Relaxed structures: Ta4ReWMnCr

In Ta4ReWMnCr, every Cr atom was replaced by Ti, V, Fe or Cu. Each began in the structure of Ta4ReWMnCr, and the atoms and the lattice relaxed within its symmetry.

Ta4ReWMnCr (Pmm2), relaxed in PBEsol:
{"group": "Pmm2", "cell": {"a": 3.12, "b": 13.322, "c": 8.8}, "sites": [["Cr", "1c", 0.5, 0, 0.8775], ["Cr", "2h", 0.5, 0.1676, 0.1213], ["Mn", "1d", 0.5, 0.5, 0.1193], ["Mn", "2h", 0.5, 0.3347, 0.8772], ["Re", "1d", 0.5, 0.5, 0.63], ["Re", "2h", 0.5, 0.1674, 0.6293], ["Ta", "1a", 0, 0, 0.1158], ["Ta", "1a", 0, 0, 0.634], ["Ta", "1b", 0, 0.5, 0.3692], ["Ta", "1b", 0, 0.5, 0.8821], ["Ta", "2g", 0, 0.1675, 0.3698], ["Ta", "2g", 0, 0.1682, 0.8815], ["Ta", "2g", 0, 0.3339, 0.6336], ["Ta", "2g", 0, 0.3346, 0.1151], ["W", "1c", 0.5, 0, 0.3727], ["W", "2h", 0.5, 0.334, 0.3718]]}

Ta4ReWMnCr (Pmm2), relaxed in r2SCAN:
{"group": "Pmm2", "cell": {"a": 3.138, "b": 13.393, "c": 8.856}, "sites": [["Cr", "1c", 0.5, 0, 0.8775], ["Cr", "2h", 0.5, 0.1677, 0.1215], ["Mn", "1d", 0.5, 0.5, 0.1193], ["Mn", "2h", 0.5, 0.3349, 0.877], ["Re", "1d", 0.5, 0.5, 0.6297], ["Re", "2h", 0.5, 0.1675, 0.6293], ["Ta", "1a", 0, 0, 0.1156], ["Ta", "1a", 0, 0, 0.6343], ["Ta", "1b", 0, 0.5, 0.3691], ["Ta", "1b", 0, 0.5, 0.8817], ["Ta", "2g", 0, 0.1675, 0.37], ["Ta", "2g", 0, 0.1685, 0.8815], ["Ta", "2g", 0, 0.3339, 0.6336], ["Ta", "2g", 0, 0.3348, 0.1151], ["W", "1c", 0.5, 0, 0.3729], ["W", "2h", 0.5, 0.334, 0.3719]]}

Ta4ReWMnCr (Pmm2), relaxed in HSE06:
{"group": "Pmm2", "cell": {"a": 3.129, "b": 13.398, "c": 8.852}, "sites": [["Cr", "1c", 0.5, 0, 0.8775], ["Cr", "2h", 0.5, 0.1679, 0.1221], ["Mn", "1d", 0.5, 0.5, 0.1191], ["Mn", "2h", 0.5, 0.3354, 0.8766], ["Re", "1d", 0.5, 0.5, 0.6289], ["Re", "2h", 0.5, 0.1675, 0.629], ["Ta", "1a", 0, 0, 0.1134], ["Ta", "1a", 0, 0, 0.6368], ["Ta", "1b", 0, 0.5, 0.3685], ["Ta", "1b", 0, 0.5, 0.8813], ["Ta", "2g", 0, 0.1674, 0.3688], ["Ta", "2g", 0, 0.1692, 0.8832], ["Ta", "2g", 0, 0.3336, 0.6343], ["Ta", "2g", 0, 0.3355, 0.1145], ["W", "1c", 0.5, 0, 0.3733], ["W", "2h", 0.5, 0.3339, 0.3724]]}

Ta4ReWTiMn (Pmm2), relaxed in r2SCAN:
{"group": "Pmm2", "cell": {"a": 3.172, "b": 13.514, "c": 9.042}, "sites": [["Mn", "1d", 0.5, 0.5, 0.1153], ["Mn", "2h", 0.5, 0.3388, 0.8731], ["Re", "1d", 0.5, 0.5, 0.6255], ["Re", "2h", 0.5, 0.1698, 0.6301], ["Ta", "1a", 0, 0, 0.1419], ["Ta", "1a", 0, 0, 0.6298], ["Ta", "1b", 0, 0.5, 0.3684], ["Ta", "1b", 0, 0.5, 0.8744], ["Ta", "2g", 0, 0.1707, 0.3829], ["Ta", "2g", 0, 0.1791, 0.8699], ["Ta", "2g", 0, 0.3379, 0.6281], ["Ta", "2g", 0, 0.343, 0.1129], ["Ti", "1c", 0.5, 0, 0.8889], ["Ti", "2h", 0.5, 0.1676, 0.1217], ["W", "1c", 0.5, 0, 0.3804], ["W", "2h", 0.5, 0.3354, 0.3689]]}

Ta4ReWTiMn (Pmm2), relaxed in HSE06:
{"group": "Pmm2", "cell": {"a": 3.169, "b": 13.516, "c": 9.05}, "sites": [["Mn", "1d", 0.5, 0.5, 0.1141], ["Mn", "2h", 0.5, 0.3392, 0.8719], ["Re", "1d", 0.5, 0.5, 0.6237], ["Re", "2h", 0.5, 0.1698, 0.6306], ["Ta", "1a", 0, 0, 0.1473], ["Ta", "1a", 0, 0, 0.6315], ["Ta", "1b", 0, 0.5, 0.3661], ["Ta", "1b", 0, 0.5, 0.8733], ["Ta", "2g", 0, 0.1704, 0.3842], ["Ta", "2g", 0, 0.1803, 0.8695], ["Ta", "2g", 0, 0.338, 0.6275], ["Ta", "2g", 0, 0.3433, 0.111], ["Ti", "1c", 0.5, 0, 0.8929], ["Ti", "2h", 0.5, 0.166, 0.1217], ["W", "1c", 0.5, 0, 0.3829], ["W", "2h", 0.5, 0.3349, 0.3676]]}

Ta4ReWMnV (Pmm2), relaxed in r2SCAN:
{"group": "Pmm2", "cell": {"a": 3.156, "b": 13.424, "c": 8.915}, "sites": [["Mn", "1d", 0.5, 0.5, 0.1186], ["Mn", "2h", 0.5, 0.3363, 0.8761], ["Re", "1d", 0.5, 0.5, 0.6287], ["Re", "2h", 0.5, 0.1682, 0.6296], ["Ta", "1a", 0, 0, 0.1218], ["Ta", "1a", 0, 0, 0.6307], ["Ta", "1b", 0, 0.5, 0.3692], ["Ta", "1b", 0, 0.5, 0.8799], ["Ta", "2g", 0, 0.1691, 0.3752], ["Ta", "2g", 0, 0.172, 0.8768], ["Ta", "2g", 0, 0.3356, 0.6323], ["Ta", "2g", 0, 0.3378, 0.115], ["V", "1c", 0.5, 0, 0.881], ["V", "2h", 0.5, 0.1665, 0.1219], ["W", "1c", 0.5, 0, 0.3737], ["W", "2h", 0.5, 0.3343, 0.3714]]}

Ta4ReWMnV (Pmm2), relaxed in HSE06:
{"group": "Pmm2", "cell": {"a": 3.153, "b": 13.424, "c": 8.904}, "sites": [["Mn", "1d", 0.5, 0.5, 0.1182], ["Mn", "2h", 0.5, 0.3365, 0.8755], ["Re", "1d", 0.5, 0.5, 0.6278], ["Re", "2h", 0.5, 0.168, 0.6297], ["Ta", "1a", 0, 0, 0.1215], ["Ta", "1a", 0, 0, 0.6319], ["Ta", "1b", 0, 0.5, 0.3681], ["Ta", "1b", 0, 0.5, 0.8797], ["Ta", "2g", 0, 0.1691, 0.3753], ["Ta", "2g", 0, 0.1728, 0.8772], ["Ta", "2g", 0, 0.3355, 0.6327], ["Ta", "2g", 0, 0.338, 0.1141], ["V", "1c", 0.5, 0, 0.8834], ["V", "2h", 0.5, 0.1651, 0.1221], ["W", "1c", 0.5, 0, 0.3739], ["W", "2h", 0.5, 0.3339, 0.3711]]}

Ta4ReWMnFe (Pmm2), spin-polarized, relaxed in r2SCAN (doubtful):
{"group": "Pmm2", "cell": {"a": 3.139, "b": 13.369, "c": 8.841}, "sites": [["Fe", "1c", 0.5, 0, 0.8742], ["Fe", "2h", 0.5, 0.1688, 0.121], ["Mn", "1d", 0.5, 0.5, 0.1194], ["Mn", "2h", 0.5, 0.333, 0.879], ["Re", "1d", 0.5, 0.5, 0.6317], ["Re", "2h", 0.5, 0.1668, 0.6306], ["Ta", "1a", 0, 0, 0.1151], ["Ta", "1a", 0, 0, 0.6293], ["Ta", "1b", 0, 0.5, 0.3702], ["Ta", "1b", 0, 0.5, 0.8825], ["Ta", "2g", 0, 0.1672, 0.8813], ["Ta", "2g", 0, 0.1675, 0.3702], ["Ta", "2g", 0, 0.3336, 0.6338], ["Ta", "2g", 0, 0.3349, 0.1163], ["W", "1c", 0.5, 0, 0.3687], ["W", "2h", 0.5, 0.3337, 0.3723]]}

Ta4ReWMnFe (Pmm2), spin-polarized, relaxed in HSE06 (doubtful):
{"group": "Pmm2", "cell": {"a": 3.146, "b": 13.494, "c": 8.861}, "sites": [["Fe", "1c", 0.5, 0, 0.8763], ["Fe", "2h", 0.5, 0.1698, 0.1246], ["Mn", "1d", 0.5, 0.5, 0.1184], ["Mn", "2h", 0.5, 0.3356, 0.8765], ["Re", "1d", 0.5, 0.5, 0.6295], ["Re", "2h", 0.5, 0.1675, 0.631], ["Ta", "1a", 0, 0, 0.1209], ["Ta", "1a", 0, 0, 0.6292], ["Ta", "1b", 0, 0.5, 0.3696], ["Ta", "1b", 0, 0.5, 0.8788], ["Ta", "2g", 0, 0.1688, 0.3739], ["Ta", "2g", 0, 0.1739, 0.8779], ["Ta", "2g", 0, 0.335, 0.6316], ["Ta", "2g", 0, 0.3397, 0.1161], ["W", "1c", 0.5, 0, 0.3706], ["W", "2h", 0.5, 0.3344, 0.3717]]}

Ta4ReWMnCu (Pmm2), relaxed in r2SCAN:
{"group": "Pmm2", "cell": {"a": 3.172, "b": 13.34, "c": 8.846}, "sites": [["Cu", "1c", 0.5, 0, 0.8641], ["Cu", "2h", 0.5, 0.1719, 0.1291], ["Mn", "1d", 0.5, 0.5, 0.119], ["Mn", "2h", 0.5, 0.3325, 0.8791], ["Re", "1d", 0.5, 0.5, 0.6314], ["Re", "2h", 0.5, 0.166, 0.6333], ["Ta", "1a", 0, 0, 0.1158], ["Ta", "1a", 0, 0, 0.622], ["Ta", "1b", 0, 0.5, 0.3704], ["Ta", "1b", 0, 0.5, 0.8812], ["Ta", "2g", 0, 0.1674, 0.3743], ["Ta", "2g", 0, 0.169, 0.8788], ["Ta", "2g", 0, 0.334, 0.6326], ["Ta", "2g", 0, 0.3374, 0.117], ["W", "1c", 0.5, 0, 0.3647], ["W", "2h", 0.5, 0.333, 0.3716]]}

Ta4ReWMnCu (Pmm2), relaxed in HSE06:
{"group": "Pmm2", "cell": {"a": 3.174, "b": 13.343, "c": 8.857}, "sites": [["Cu", "1c", 0.5, 0, 0.867], ["Cu", "2h", 0.5, 0.1727, 0.1274], ["Mn", "1d", 0.5, 0.5, 0.1191], ["Mn", "2h", 0.5, 0.3329, 0.8785], ["Re", "1d", 0.5, 0.5, 0.6312], ["Re", "2h", 0.5, 0.1662, 0.6335], ["Ta", "1a", 0, 0, 0.119], ["Ta", "1a", 0, 0, 0.6228], ["Ta", "1b", 0, 0.5, 0.3704], ["Ta", "1b", 0, 0.5, 0.8799], ["Ta", "2g", 0, 0.1676, 0.3746], ["Ta", "2g", 0, 0.1703, 0.8767], ["Ta", "2g", 0, 0.3342, 0.6318], ["Ta", "2g", 0, 0.3387, 0.1179], ["W", "1c", 0.5, 0, 0.366], ["W", "2h", 0.5, 0.3331, 0.3718]]}
